Relaxed structures: Zr3NbC4

One point defect at a time was put into Zr3NbC4: C vacancy (next to 1 Nb and 5 Zr); Zr vacancy (site 1 of 2); H interstitial. The perfect cell has 32 atoms. Its lattice was held, and the atoms relaxed.

Zr3NbC4 (Cmmm), relaxed in r2SCAN:
{"group": "Cmmm", "cell": {"a": 6.582, "b": 9.286, "c": 3.285}, "sites": [["C", "4h", 0.2418, 0.5, 0.5], ["C", "4i", 0, 0.2546, 0], ["Nb", "2b", 0, 0.5, 0], ["Zr", "2a", 0, 0, 0], ["Zr", "4f", 0.25, 0.25, 0.5]]}

Zr3NbC4 (Cmmm), relaxed in PBEsol:
{"group": "Cmmm", "cell": {"a": 6.525, "b": 9.21, "c": 3.258}, "sites": [["C", "4h", 0.2418, 0.5, 0.5], ["C", "4i", 0, 0.2546, 0], ["Nb", "2b", 0, 0.5, 0], ["Zr", "2a", 0, 0, 0], ["Zr", "4f", 0.25, 0.25, 0.5]]}

Zr3NbC4 (Cmmm), relaxed in r2SCAN+SOC:
{"group": "Cmmm", "cell": {"a": 6.582, "b": 9.286, "c": 3.285}, "sites": [["C", "4h", 0.2418, 0.5, 0.5], ["C", "4i", 0, 0.2546, 0], ["Nb", "2b", 0, 0.5, 0], ["Zr", "2a", 0, 0, 0], ["Zr", "4f", 0.25, 0.25, 0.5]]}

A neutral C vacancy (next to 1 Nb and 5 Zr) in Zr3NbC4 (Cmmm), 32-atom cell, relaxed in r2SCAN:
{"group": "Imm2", "cell": {"a": 6.582, "b": 13.142, "c": 9.286}, "sites": [["C", "2a", 0, 0, 0.2544], ["C", "2a", 0, 0, 0.745], ["C", "2b", 0, 0.5, 0.7454], ["C", "4d", 0, 0.2464, 0.7468], ["C", "4d", 0, 0.2508, 0.2546], ["C", "8e", 0.2392, 0.3759, 0.4987], ["C", "8e", 0.244, 0.1244, 0.5006], ["Nb", "2a", 0, 0, 0.5014], ["Nb", "2b", 0, 0.5, 0.5169], ["Nb", "4d", 0, 0.2537, 0.4954], ["Zr", "2a", 0, 0, 0.9986], ["Zr", "2b", 0, 0.5, 0.989], ["Zr", "4d", 0, 0.2516, 0.0031], ["Zr", "8e", 0.2422, 0.1289, 0.7484], ["Zr", "8e", 0.2471, 0.1251, 0.2509]]}

A neutral C vacancy (next to 1 Nb and 5 Zr) in Zr3NbC4 (Cmmm), 32-atom cell, relaxed in PBEsol:
{"group": "Imm2", "cell": {"a": 6.525, "b": 13.032, "c": 9.21}, "sites": [["C", "2a", 0, 0, 0.2543], ["C", "2a", 0, 0, 0.7451], ["C", "2b", 0, 0.5, 0.7456], ["C", "4d", 0, 0.2464, 0.7466], ["C", "4d", 0, 0.2507, 0.2545], ["C", "8e", 0.2395, 0.3759, 0.4988], ["C", "8e", 0.2437, 0.1245, 0.5007], ["Nb", "2a", 0, 0, 0.5013], ["Nb", "2b", 0, 0.5, 0.5158], ["Nb", "4d", 0, 0.253, 0.4959], ["Zr", "2a", 0, 0, 0.9987], ["Zr", "2b", 0, 0.5, 0.9895], ["Zr", "4d", 0, 0.2513, 0.0029], ["Zr", "8e", 0.243, 0.1286, 0.7487], ["Zr", "8e", 0.2474, 0.1252, 0.2507]]}

A neutral C vacancy (next to 1 Nb and 5 Zr) in Zr3NbC4 (Cmmm), 32-atom cell, relaxed in r2SCAN+SOC:
{"group": "Imm2", "cell": {"a": 6.582, "b": 13.141, "c": 9.286}, "sites": [["C", "2a", 0, 0, 0.2544], ["C", "2a", 0, 0, 0.745], ["C", "2b", 0, 0.5, 0.7454], ["C", "4d", 0, 0.2464, 0.7468], ["C", "4d", 0, 0.2508, 0.2546], ["C", "8e", 0.2392, 0.3759, 0.4987], ["C", "8e", 0.244, 0.1244, 0.5006], ["Nb", "2a", 0, 0, 0.5014], ["Nb", "2b", 0, 0.5, 0.5168], ["Nb", "4d", 0, 0.2537, 0.4954], ["Zr", "2a", 0, 0, 0.9986], ["Zr", "2b", 0, 0.5, 0.989], ["Zr", "4d", 0, 0.2516, 0.0031], ["Zr", "8e", 0.2422, 0.1289, 0.7484], ["Zr", "8e", 0.2471, 0.1251, 0.2509]]}

A neutral Zr vacancy (site 1 of 2) in Zr3NbC4 (Cmmm), 32-atom cell, relaxed in r2SCAN:
{"group": "Immm", "cell": {"a": 6.582, "b": 9.286, "c": 13.142}, "sites": [["C", "4g", 0, 0.2677, 0], ["C", "4h", 0, 0.2576, 0.5], ["C", "8l", 0, 0.2523, 0.2483], ["C", "8m", 0.2277, 0.5, 0.3687], ["C", "8m", 0.2464, 0.5, 0.1244], ["Nb", "2b", 0, 0.5, 0.5], ["Nb", "2d", 0, 0.5, 0], ["Nb", "4j", 0, 0.5, 0.2514], ["Zr", "2c", 0, 0, 0.5], ["Zr", "4i", 0, 0, 0.2494], ["Zr", "16o", 0.2465, 0.2463, 0.1234]]}

A neutral Zr vacancy (site 1 of 2) in Zr3NbC4 (Cmmm), 32-atom cell, relaxed in PBEsol:
{"group": "Immm", "cell": {"a": 6.525, "b": 9.21, "c": 13.032}, "sites": [["C", "4g", 0, 0.266, 0], ["C", "4h", 0, 0.2567, 0.5], ["C", "8l", 0, 0.2528, 0.2488], ["C", "8m", 0.2303, 0.5, 0.3701], ["C", "8m", 0.2449, 0.5, 0.1247], ["Nb", "2b", 0, 0.5, 0.5], ["Nb", "2d", 0, 0.5, 0], ["Nb", "4j", 0, 0.5, 0.2497], ["Zr", "2c", 0, 0, 0.5], ["Zr", "4i", 0, 0, 0.2487], ["Zr", "16o", 0.2475, 0.2465, 0.1237]]}

A neutral Zr vacancy (site 1 of 2) in Zr3NbC4 (Cmmm), 32-atom cell, relaxed in r2SCAN+SOC:
{"group": "Immm", "cell": {"a": 6.582, "b": 9.286, "c": 13.141}, "sites": [["C", "4g", 0, 0.2677, 0], ["C", "4h", 0, 0.2575, 0.5], ["C", "8l", 0, 0.2524, 0.2483], ["C", "8m", 0.2279, 0.5, 0.3688], ["C", "8m", 0.2463, 0.5, 0.1244], ["Nb", "2b", 0, 0.5, 0.5], ["Nb", "2d", 0, 0.5, 0], ["Nb", "4j", 0, 0.5, 0.2512], ["Zr", "2c", 0, 0, 0.5], ["Zr", "4i", 0, 0, 0.2494], ["Zr", "16o", 0.2465, 0.2463, 0.1234]]}

A neutral H interstitial in Zr3NbC4 (Cmmm), 32-atom cell, relaxed in r2SCAN:
33
Lattice="6.582 0 0 -3.291 -4.643 -6.5709 3.291 4.643 -6.5709" pbc="T T T"
C 1.724 -0.024 -11.492
C 4.902 -0.015 -11.502
C 3.315 -2.305 -9.867
Nb 3.311 -0.017 -9.861
C 3.316 2.258 -9.855
Zr 0.017 -0.024 -9.847
Zr -1.655 -2.362 -8.281
Zr 1.676 -2.338 -8.228
C 1.728 -0.016 -8.212
C 4.914 -0.024 -8.212
Zr 1.681 2.31 -8.208
Zr 4.958 2.306 -8.215
C 0.067 -2.4 -6.571
C 3.318 -2.301 -6.571
H -0.851 -1.741 -6.571
Nb 3.333 -0.015 -6.571
Zr 0.064 0.062 -6.571
C 3.322 2.261 -6.571
C 6.614 2.347 -6.571
Zr 3.317 4.627 -6.571
Nb 6.607 4.586 -6.571
Zr -1.655 -2.362 -4.86
Zr 1.676 -2.338 -4.914
C 1.728 -0.016 -4.929
C 4.914 -0.024 -4.93
Zr 1.681 2.31 -4.934
Zr 4.958 2.306 -4.927
C 3.315 -2.305 -3.275
Zr 0.017 -0.024 -3.295
Nb 3.311 -0.017 -3.281
C 3.316 2.258 -3.287
C 1.724 -0.024 -1.649
C 4.902 -0.015 -1.639

A neutral H interstitial in Zr3NbC4 (Cmmm), 32-atom cell, relaxed in PBEsol:
33
Lattice="6.5255 0 0 -3.2627 -4.6052 -6.5159 3.2627 4.6052 -6.5159" pbc="T T T"
C 1.709 -0.025 -11.397
C 4.863 -0.015 -11.406
C 3.286 -2.286 -9.788
Zr 0.019 -0.025 -9.766
Nb 3.286 -0.02 -9.777
C 3.29 2.238 -9.771
Zr -1.636 -2.345 -8.21
Zr 1.662 -2.32 -8.157
C 1.716 -0.016 -8.144
C 4.873 -0.026 -8.143
Zr 1.665 2.291 -8.138
Zr 4.918 2.286 -8.144
C 0.059 -2.377 -6.516
C 3.292 -2.282 -6.516
H -0.877 -1.7 -6.516
Nb 3.302 -0.016 -6.516
Zr 0.064 0.054 -6.516
C 3.293 2.242 -6.516
C 6.558 2.328 -6.516
Zr 3.289 4.588 -6.516
Nb 6.549 4.558 -6.516
Zr 1.662 -2.32 -4.874
C 1.716 -0.016 -4.888
C 4.873 -0.026 -4.889
Zr 1.665 2.291 -4.893
Zr 4.918 2.286 -4.888
Zr -1.636 -2.345 -4.822
Zr 0.019 -0.025 -3.266
Nb 3.286 -0.02 -3.255
C 3.29 2.238 -3.261
C 3.286 -2.286 -3.244
C 1.709 -0.025 -1.635
C 4.863 -0.015 -1.626

A neutral H interstitial in Zr3NbC4 (Cmmm), 32-atom cell, relaxed in r2SCAN+SOC:
33
Lattice="6.5815 0 0 -3.2908 -4.6429 -6.5707 3.2908 4.6429 -6.5707" pbc="T T T"
C 1.724 -0.024 -11.492
C 4.902 -0.015 -11.502
C 3.315 -2.305 -9.866
Nb 3.31 -0.017 -9.862
C 3.316 2.258 -9.854
Zr 0.017 -0.024 -9.846
Zr -1.655 -2.362 -8.281
Zr 1.676 -2.338 -8.228
C 1.728 -0.016 -8.212
C 4.914 -0.024 -8.211
Zr 1.681 2.31 -8.207
Zr 4.958 2.306 -8.214
C 0.067 -2.4 -6.571
C 3.318 -2.301 -6.571
H -0.85 -1.741 -6.571
Nb 3.333 -0.015 -6.571
Zr 0.064 0.061 -6.571
C 3.321 2.261 -6.571
C 6.613 2.347 -6.571
Zr 3.317 4.627 -6.571
Nb 6.606 4.586 -6.571
Zr -1.655 -2.362 -4.86
Zr 1.676 -2.338 -4.914
C 1.728 -0.016 -4.929
C 4.914 -0.024 -4.93
Zr 1.681 2.31 -4.934
Zr 4.958 2.306 -4.927
C 3.315 -2.305 -3.275
Zr 0.017 -0.024 -3.295
Nb 3.31 -0.017 -3.28
C 3.316 2.258 -3.287
C 1.724 -0.024 -1.649
C 4.902 -0.015 -1.639
